Relaxed structures: Zn2SeTe

Biaxial strain was applied to Zn2SeTe in the (0001) plane. Positive strain is tensile. Indices refer to the conventional cell of the ordered crystal (R3m). On the cubic axes of the simpler crystal in which Se and Te aren't told apart, (0001) is of the type {111}. The atoms and the rest of the lattice relaxed, so that the only stress is the imposed one.

Zn2SeTe (R3m), +1% biaxial strain in the (0001) plane, relaxed in r2SCAN (VASP):
{"group": "R3m", "cell": {"a": 4.211, "c": 20.292}, "sites": [["Se", "3a", 0, 0, 0.1207], ["Te", "3a", 0, 0, 0.62], ["Zn", "3a", 0, 0, 0.4897], ["Zn", "3a", 0, 0, 0.9998]]}

Zn2SeTe (R3m), +2% biaxial strain in the (0001) plane, relaxed in r2SCAN (VASP):
{"group": "R3m", "cell": {"a": 4.253, "c": 20.172}, "sites": [["Se", "3a", 0, 0, 0.1211], ["Te", "3a", 0, 0, 0.6204], ["Zn", "3a", 0, 0, 0.4893], ["Zn", "3a", 0, 0, 0.9994]]}

Zn2SeTe (R3m), +2% biaxial strain in the (0001) plane, relaxed in PBEsol (Quantum ESPRESSO):
{"group": "R3m", "cell": {"a": 4.224, "c": 20.014}, "sites": [["Se", "3a", 0, 0, 0.1213], ["Te", "3a", 0, 0, 0.6203], ["Zn", "3a", 0, 0, 0.489], ["Zn", "3a", 0, 0, 0.9996]]}

Zn2SeTe (R3m), +3% biaxial strain in the (0001) plane, relaxed in r2SCAN (VASP):
{"group": "R3m", "cell": {"a": 4.295, "c": 20.057}, "sites": [["Se", "3a", 0, 0, 0.1214], ["Te", "3a", 0, 0, 0.6208], ["Zn", "3a", 0, 0, 0.4891], ["Zn", "3a", 0, 0, 0.999]]}

Zn2SeTe (R3m), +3% biaxial strain in the (0001) plane, relaxed in PBEsol (Quantum ESPRESSO):
{"group": "R3m", "cell": {"a": 4.265, "c": 19.891}, "sites": [["Se", "3a", 0, 0, 0.8783], ["Te", "3a", 0, 0, 0.3792], ["Zn", "3a", 0, 0, 0.0009], ["Zn", "3a", 0, 0, 0.5114]]}

Zn2SeTe (R3m), +3% biaxial strain in the (0001) plane, other dimensions held, relaxed in r2SCAN (VASP):
{"group": "R3m", "cell": {"a": 4.295, "c": 20.407}, "sites": [["Se", "3a", 0, 0, 0.1207], ["Te", "3a", 0, 0, 0.6204], ["Zn", "3a", 0, 0, 0.4897], ["Zn", "3a", 0, 0, 0.9994]]}

Zn2SeTe (R3m), +3% biaxial strain in the (0001) plane, other dimensions held, relaxed in PBEsol (Quantum ESPRESSO):
{"group": "R3m", "cell": {"a": 4.265, "c": 20.272}, "sites": [["Se", "3a", 0, 0, 0.8791], ["Te", "3a", 0, 0, 0.3797], ["Zn", "3a", 0, 0, 0.0004], ["Zn", "3a", 0, 0, 0.5107]]}
